Relaxed structures: MnFe6Al5

In MnFe6Al5, every Fe atom was replaced by Cr or Os. Each began in the structure of MnFe6Al5, and the atoms and the lattice relaxed within its symmetry.

MnOs6Al5 (Cmmm), held on the lattice of MnFe6Al5, spin-polarized, relaxed in PBEsol (VASP):
{"group": "Cmmm", "cell": {"a": 4.0, "b": 11.996, "c": 5.651}, "sites": [["Al", "2d", 0, 0, 0.5], ["Al", "4i", 0, 0.3329, 0], ["Al", "4j", 0, 0.3342, 0.5], ["Mn", "2a", 0, 0, 0], ["Os", "4l", 0, 0.5, 0.2473], ["Os", "8n", 0, 0.1658, 0.2499]]}
